Relaxed structures: TaW2Mo

In TaW2Mo, a fraction x of the Mo atoms was replaced by Nb. Every composition used one cell of 12 atoms with 3 of these sites, and the atoms and the lattice relaxed.

TaW2Mo (Immm), relaxed in MS-PBEl (VASP):
{"group": "Immm", "cell": {"a": 3.179, "b": 4.488, "c": 9.035}, "sites": [["Mo", "2c", 0, 0, 0.5], ["Ta", "2a", 0, 0, 0], ["W", "4j", 0, 0.5, 0.2464]]}

TaW2Mo (Immm), relaxed in HSEsol (our DFT code):
{"group": "Immm", "cell": {"a": 3.161, "b": 4.459, "c": 9.003}, "sites": [["Mo", "2c", 0, 0, 0.5], ["Ta", "2a", 0, 0, 0], ["W", "4j", 0, 0.5, 0.2453]]}

Ta3W6NbMo2 (Immm), relaxed in PBEsol (our DFT code):
{"group": "Immm", "cell": {"a": 4.487, "b": 9.03, "c": 9.558}, "sites": [["Mo", "4j", 0, 0.5, 0.3338], ["Nb", "2d", 0, 0.5, 0], ["Ta", "2a", 0, 0, 0], ["Ta", "4i", 0, 0, 0.3309], ["W", "4h", 0, 0.2542, 0.5], ["W", "8l", 0, 0.2524, 0.1673]]}

Ta3W6NbMo2 (Immm), relaxed in MS-PBEl (VASP):
{"group": "Immm", "cell": {"a": 4.498, "b": 9.052, "c": 9.583}, "sites": [["Mo", "4j", 0, 0.5, 0.3337], ["Nb", "2d", 0, 0.5, 0], ["Ta", "2a", 0, 0, 0], ["Ta", "4i", 0, 0, 0.3308], ["W", "4h", 0, 0.2541, 0.5], ["W", "8l", 0, 0.2522, 0.1673]]}

Ta3W6NbMo2 (Immm), relaxed in r2SCAN+D3(BJ)-ATM+SOC (our DFT code):
{"group": "Immm", "cell": {"a": 4.501, "b": 9.066, "c": 9.593}, "sites": [["Mo", "4j", 0, 0.5, 0.1662], ["Nb", "2b", 0, 0.5, 0.5], ["Ta", "2c", 0, 0, 0.5], ["Ta", "4i", 0, 0, 0.1693], ["W", "4g", 0, 0.2547, 0], ["W", "8l", 0, 0.2528, 0.3327]]}

Ta3W6NbMo2 (Immm), relaxed in HSEsol (our DFT code):
{"group": "Immm", "cell": {"a": 4.471, "b": 9.015, "c": 9.532}, "sites": [["Mo", "4j", 0, 0.5, 0.3338], ["Nb", "2d", 0, 0.5, 0], ["Ta", "2a", 0, 0, 0], ["Ta", "4i", 0, 0, 0.3304], ["W", "4h", 0, 0.2551, 0.5], ["W", "8l", 0, 0.2532, 0.1673]]}

Ta3W6NbMo2 (Immm), relaxed in HSE06 (our DFT code):
{"group": "Immm", "cell": {"a": 4.496, "b": 9.075, "c": 9.591}, "sites": [["Mo", "4j", 0, 0.5, 0.3338], ["Nb", "2d", 0, 0.5, 0], ["Ta", "2a", 0, 0, 0], ["Ta", "4i", 0, 0, 0.3303], ["W", "4h", 0, 0.2553, 0.5], ["W", "8l", 0, 0.2534, 0.1673]]}

Ta3W6Nb2Mo (Immm), relaxed in PBEsol (our DFT code):
{"group": "Immm", "cell": {"a": 4.504, "b": 9.051, "c": 9.593}, "sites": [["Mo", "2d", 0, 0.5, 0], ["Nb", "4j", 0, 0.5, 0.333], ["Ta", "2a", 0, 0, 0], ["Ta", "4i", 0, 0, 0.3357], ["W", "4h", 0, 0.2509, 0.5], ["W", "8l", 0, 0.253, 0.166]]}

Ta3W6Nb2Mo (Immm), relaxed in r2SCAN+D3(BJ)-ATM+SOC (our DFT code):
{"group": "Immm", "cell": {"a": 4.515, "b": 9.089, "c": 9.632}, "sites": [["Mo", "2d", 0, 0.5, 0], ["Nb", "4j", 0, 0.5, 0.333], ["Ta", "2a", 0, 0, 0], ["Ta", "4i", 0, 0, 0.336], ["W", "4h", 0, 0.2512, 0.5], ["W", "8l", 0, 0.2533, 0.1659]]}

TaW2Nb (Immm), relaxed in r2SCAN+D3(BJ)-ATM+SOC (our DFT code):
{"group": "Immm", "cell": {"a": 3.216, "b": 4.562, "c": 9.077}, "sites": [["Nb", "2c", 0, 0, 0.5], ["Ta", "2a", 0, 0, 0], ["W", "4j", 0, 0.5, 0.2485]]}

TaW2Nb (Immm), relaxed in HSEsol (our DFT code):
{"group": "Immm", "cell": {"a": 3.194, "b": 4.556, "c": 8.986}, "sites": [["Nb", "2c", 0, 0, 0.5], ["Ta", "2a", 0, 0, 0], ["W", "4j", 0, 0.5, 0.2484]]}
